SnTiO3 (R-3c)

SnTiO3 was derived from PbTiO3 (R-3c) by replacing Pb by Sn.

Structure relaxed by r2SCAN in the program VASP. Relaxed separately: the hybrid HSE06 (VASP) and PBEsol (GPAW).

Computing times, on virtual CPUs of a shared Intel Xeon server
Method | k-points | One run
r2SCAN (VASP) | 5×5×5 | not given
PBEsol (GPAW) | 5×5×5 | 3 min on 2 CPUs
LAK (VASP) | 5×5×5 | not given
TASK (VASP) | 5×5×5 | not given
HSE06 (VASP) | 3×3×3 | not given
M08-SO (VASP) | 3×3×3 | not given
One run is the wall time to compute the 10-atom cell from scratch, at fixed geometry with those k-points, plus any analysis of its bands, orbitals and charges, which differs between methods. Semilocal runs correct the energies, forces and stresses of HSE06 (VASP) for a coarse k-mesh, and a single run's time leaves them out.

A machine-learned potential finds that this structure, once disturbed, distorts and gains at least 89 meV per atom. Optical values are for the mean permittivity over polarisations, from direct transitions, broadened by 0.1 eV or more, and lack excitons, local fields and phonons. They have a k-mesh of their own (10×10×10), which can leave them a few per cent off. For HSE06 they come from its own bands, often on a coarser mesh. The onset of absorption is not the band gap. In tests on known crystals, it was typically 23% too low in PBEsol and 8% too low in r2SCAN, but 9% too high with the hybrid HSE06. In tests on transparent crystals, the index at 589 nm was typically 11% too high in PBEsol and 6% too high in r2SCAN, and 3 or 4% off with the hybrid HSE06. The HSE06 k-mesh is coarse, which can put its gap about 0.05 eV off.

The crystal is trigonal (R-3c). Its primitive cell in POSCAR format:
SnTiO3
1.0
2.7737 1.6014 4.4971
-2.7737 1.6014 4.4971
0 -3.2027 4.4971
O Ti Sn
6 2 2
Direct
0.7018 0.7982 0.25
0.2982 0.2018 0.75
0.25 0.7018 0.7982
0.75 0.2982 0.2018
0.7982 0.25 0.7018
0.2018 0.75 0.2982
0 0 0
0.5 0.5 0.5
0.25 0.25 0.25
0.75 0.75 0.75

Ti has 6 O at 1.97 Å.

Property | r2SCAN | HSE06 | PBEsol
Band gap (eV) | 0.95 | 1.72 | 0.65
Formation energy (eV/atom) | −2.405 | −2.265 | −2.276
Volume per atom (Å³) | 11.98 | 11.85 | 11.82
Onset of strong absorption (10 per μm), in eV | 2.44 | 3.25 | 2.09
Reflectance at 589 nm (%) | 30.1 | 22.8 | 35.7
Refractive index at 589 nm | 3.42 | 2.83 | 3.90

In r2SCAN the valence edge is mainly O p and Sn s; the conduction edge is mainly Ti d. M08-SO typically makes a semiconductor's gap 1.7 eV too wide. The hybrid M08-SO in the program VASP disagrees on the band gap, giving 4.75 eV.

A sample of this composition has been made, with a cell that fits R-3 (Diehl, 2020).

At 0 K, the machine-learned potential SevenNet-l3i5 finds it unstable, with imaginary vibration at the zone centre (down to 181i cm⁻¹).